Relaxed structures: HgPb2Br4

Films of HgPb2Br4 with (110) faces were cut to different thicknesses. Each has the bulk's composition, and bare surfaces. Indices refer to the conventional cell of the ordered crystal (C2/m). The in-plane lattice was held at the bulk's, and all atoms relaxed.

The (110) surface of HgPb2Br4 (C2/m), 4.2 Å film, relaxed in r2SCAN:
7
Lattice="8.1572 0.0289 0 -3.491 7.8151 0 0 0 16.0672" pbc="T T F"
Br -2.433 5.698 6.271
Pb 0.311 4.64 7.394
Br 1.753 7.037 7.62
Hg 0.005 1.314 8.034
Br 2.922 3.435 8.447
Pb 4.364 5.832 8.674
Br -1.048 4.744 9.796

The (110) surface of HgPb2Br4 (C2/m), 4.2 Å film, relaxed in PBEsol:
7
Lattice="7.9864 -0.0001 0 -3.445 7.612 0 0 0 16.0672" pbc="T T F"
Br -2.372 5.578 6.265
Pb 0.272 4.481 7.398
Br 1.717 6.873 7.58
Hg 0 1.278 8.034
Br 2.825 3.294 8.487
Pb 4.269 5.686 8.669
Br -1.073 4.589 9.802

The (110) surface of HgPb2Br4 (C2/m), 8.4 Å film, relaxed in r2SCAN:
14
Lattice="8.1572 0.0289 0 -3.491 7.8151 0 0 0 20.2879" pbc="T T F"
Hg 0.431 1.265 6.693
Br 2.737 6.053 6.905
Pb 0.094 4.372 7.299
Br 5.666 3.021 7.825
Br -1.443 6.662 8.345
Pb 4.245 5.159 9.125
Br 1.235 3.797 9.772
Br 6.936 0.173 10.516
Pb 0.435 6.627 11.163
Br -2.034 5.094 11.943
Br 2.505 0.949 12.463
Pb 4.587 7.413 12.989
Br 1.943 5.732 13.382
Hg -0.417 2.677 13.595

The (110) surface of HgPb2Br4 (C2/m), 8.4 Å film, relaxed in PBEsol:
14
Lattice="7.9864 -0.0001 0 -3.445 7.612 0 0 0 20.2879" pbc="T T F"
Hg 0.32 1.16 6.772
Br 2.714 5.953 6.877
Pb 0.158 4.245 7.303
Br 5.578 2.901 7.868
Br -1.341 6.545 8.363
Pb 4.17 5.043 9.136
Br 1.309 3.67 9.769
Br 6.678 0.162 10.519
Pb 0.372 6.401 11.152
Br -2.104 4.899 11.925
Br 2.408 0.931 12.42
Pb 4.383 7.199 12.984
Br 1.827 5.491 13.411
Hg -0.32 2.673 13.516

The (110) surface of HgPb2Br4 (C2/m), 12.7 Å film, relaxed in r2SCAN:
21
Lattice="8.1572 0.0289 0 -3.491 7.8151 0 0 0 24.5087" pbc="T T F"
Br 3.02 6.065 6.422
Hg 0.579 1.253 6.657
Pb 0.574 4.561 7.2
Br 6.099 3.255 8.07
Br -0.654 6.805 8.571
Pb 4.565 5.503 8.887
Br 2.092 3.754 9.443
Br 2.679 7.63 10.619
Pb 0.416 5.909 11.39
Br 5.442 4.904 11.823
Hg 0.009 2.627 12.254
Br 2.734 0.38 12.686
Pb 4.268 7.19 13.119
Br 2.006 5.469 13.89
Br 6.084 1.53 15.065
Pb 0.12 7.596 15.622
Br 5.338 6.294 15.937
Br 2.077 2.029 16.439
Pb 7.601 0.723 17.308
Hg -0.561 4.002 17.851
Br 1.665 7.034 18.087

The (110) surface of HgPb2Br4 (C2/m), 12.7 Å film, relaxed in PBEsol:
21
Lattice="7.9864 -0.0001 0 -3.445 7.612 0 0 0 24.5087" pbc="T T F"
Br 2.951 6.046 6.48
Hg 0.446 1.24 6.765
Pb 0.543 4.459 7.229
Br 5.94 3.187 8.063
Br -0.658 6.716 8.604
Pb 4.454 5.456 8.934
Br 2.036 3.662 9.477
Br 2.617 7.486 10.655
Pb 0.364 5.723 11.363
Br 5.322 4.718 11.795
Hg 0 2.555 12.254
Br 2.665 0.392 12.714
Pb 4.177 6.999 13.145
Br 1.925 5.236 13.854
Br 5.951 1.448 15.031
Pb 0.087 7.266 15.575
Br 5.199 6.006 15.905
Br 2.046 1.923 16.445
Pb 7.443 0.651 17.279
Hg -0.446 3.87 17.743
Br 1.591 6.676 18.028

The (110) surface of HgPb2Br4 (C2/m), 12.7 Å film, relaxed in r2SCAN+rVV10:
21
Lattice="8.1753 0.0501 0 -3.4769 7.4033 0 0 0 24.5087" pbc="T T F"
Br 3.023 5.783 6.468
Hg 0.505 1.043 6.817
Pb 0.621 4.271 7.28
Br 6.139 3.035 8.171
Br -0.601 6.543 8.638
Pb 4.614 5.295 8.948
Br 2.184 3.486 9.503
Br 2.683 7.341 10.641
Pb 0.452 5.593 11.373
Br 5.45 4.584 11.804
Hg 0.017 2.492 12.254
Br 2.759 0.451 12.704
Pb 4.28 6.845 13.135
Br 2.048 5.097 13.867
Br 6.024 1.549 15.005
Pb 0.118 7.143 15.561
Br 5.332 5.895 15.87
Br 2.069 2 16.338
Pb 7.587 0.764 17.228
Hg -0.472 3.941 17.692
Br 1.709 6.655 18.041
